Crystal record: Ba2PTaS6 (R-3)

This crystal was modelled from Ba2BiTaS6 (R-3; itself made from Ba2BiTaO6 by substitution) by replacing Bi by P.

The geometry is from PBE (VASP, 450 eV cutoff) under symmetry constraints. Values from the machine-learned potential PET-OMat-S follow a separate relaxation.

Computing times, on virtual CPUs of a shared server
Method | k-points | One run
PBE (VASP) | 4×4×4 | 2.5 min on 1 CPU
PET-OMat-S | n/a | under 1 s on 1 CPU
One run is the wall time to compute the 10-atom cell from scratch, at fixed geometry with those k-points, plus any analysis of its bands, orbitals and charges, which differs between methods.

A machine-learned potential finds that this structure, once disturbed, distorts and gains at least 124 meV per atom. The formation energy's elemental references include orthorhombic P and the S8 molecule.

The crystal is trigonal (R-3). Its primitive cell in extended XYZ format, in Å:
10
Lattice="3.4752 2.0064 5.5322 -3.4752 2.0064 5.5322 0 -4.0129 5.5322" pbc="T T T"
S 1.896 0.716 6.904
S -0.328 -2 6.904
S -1.568 1.284 6.904
S -1.896 -0.716 9.693
S 1.568 -1.284 9.693
S 0.328 2 9.693
Ba 0 0 12.466
Ba 0 0 4.131
Ta 0 0 8.298
P 0 0 0

Ta has 6 S at 2.46 Å; P has 6 S at 2.46 Å.

Property | PBE | PET-OMat-S
Band gap (eV) | 0.60 | n/a
Formation energy (eV/atom) | −1.093 | −1.092
Volume per atom (Å³) | 23.14 | 23.15
Harmonic-mean electron mass (m_e) | 0.145 | n/a
Harmonic-mean hole mass (m_e) | 0.18 | n/a

In PBE the gap is indirect; the valence edge is mainly S p and P s.

At 0 K, PET-OMat-S finds it unstable against strain.